Crystal record: RbFeNb2O7 (Pmc21)

The starting structure is that of CsBiNb2O7 (Pmc21), with Bi replaced by Fe, and Cs replaced by Rb.

Method
VASP relaxed the atoms and the lattice in PBE+U, with PBE PAW potentials (O, Fe_pv, Rb_sv, Nb_pv), a 520 eV cutoff, Gaussian smearing of 0.05 eV, U = 5.3 eV on Fe d and 2×5×4 k-points along the computed cell's own vectors. r2SCAN was run once at that geometry, with no U, from the same starting spins. The spins are collinear and spin–orbit coupling is left out, so no moment has an orbital part. An atom's moment is the part within a sphere round it, so the atoms' moments needn't add up to the cell's. In a test, such moments on V to Ni lay typically 0.2 to 0.4 μB from measured ordered moments. In a test, a search of spin orders like the one below ended with antiparallel spins for three in four known antiferromagnets, and with parallel ones for seven in eight ferromagnets.

Computing times, on virtual CPUs of a shared server
Method | k-points | Work | Runs | Total CPU time
PBE+U (VASP) | 2×5×4 | 1 cell of 22 atoms, relaxed | 5 | 1.8 h
r2SCAN (VASP) | 2×5×4 | 1 cell of 22 atoms, fixed geometry | 1 | 47 min
A total includes any relaxation, mostly from another method's geometry, and further runs for band edges, spin states, other properties or references, whose cells and meshes can differ.

The PBE+U formation energy is against the pure elements, each relaxed by the same method but with no U on Fe. It includes the fitted corrections of Wang et al. (2021) that the Materials Project uses: −0.687 eV for each O and −2.256 eV for each Fe. In a test on known compounds, such values lay typically 0.05 eV per atom from measured enthalpies, and over 0.18 in one case of ten. It doesn't show whether the crystal is stable against other compounds.

Structure
The crystal is orthorhombic (Pmc21). Its 22-atom cell in fractional coordinates:
a, b, c = 11.067, 5.169, 5.359 Å; α, β, γ = 90°, 90°, 90°
O 0.8021 0.4077 0.102
O 0.8786 0.9293 0.9524
O 0.3557 0.8177 0.2297
O 0.1214 0.9293 0.9524
O 0.1214 0.0707 0.4524
O 0 0.6096 0.3472
O 0.6443 0.1823 0.7297
O 0.8021 0.5923 0.602
O 0 0.3904 0.8472
O 0.1979 0.5923 0.602
O 0.6443 0.8177 0.2297
O 0.3557 0.1823 0.7297
O 0.1979 0.4077 0.102
O 0.8786 0.0707 0.4524
Fe 0 0.2653 0.2056
Fe 0 0.7347 0.7056
Rb 0.5 0.2654 0.2256
Rb 0.5 0.7346 0.7256
Nb 0.803 0.2496 0.7553
Nb 0.197 0.7504 0.2553
Nb 0.803 0.7504 0.2553
Nb 0.197 0.2496 0.7553

Spin moments in μB, in the same order of atoms:
PBE+U: 0.04 −0.03 0.00 −0.03 0.03 0.06 0.00 −0.04 −0.06 −0.04 0.00 0.00 0.04 0.03 4.25 −4.25 0.00 0.00 0.00 0.00 0.00 0.00
r2SCAN: 0.05 −0.04 0.00 −0.04 0.04 0.08 0.00 −0.05 −0.08 −0.05 0.00 0.00 0.05 0.04 4.05 −4.05 0.00 0.00 0.01 −0.01 −0.01 0.01

Results
Net spin moment of the 22-atom cell: PBE+U gives 0.00 μB, r2SCAN gives 0.00 μB
Formation energy: PBE+U gives −2.585 eV/atom
Volume: PBE+U gives 13.93 Å³ per atom

In PBE+U the state given has antiparallel spins that cancel, and a gap at the computed k-points. Its spins started with sizes of 5 μB on Fe. The crystal was first relaxed from a start with parallel spins, and one other pattern of signs was then tried at that geometry. That lay 71 meV per atom of Fe below the first state, so it was relaxed in its turn and is the one given. The first had parallel spins, with a net moment of 10.00 μB for this cell. An order that wasn't tried may lie lower. The relaxation kept the symmetry of the atoms and their starting spins. Any distortions of under 0.02 Å were then averaged out.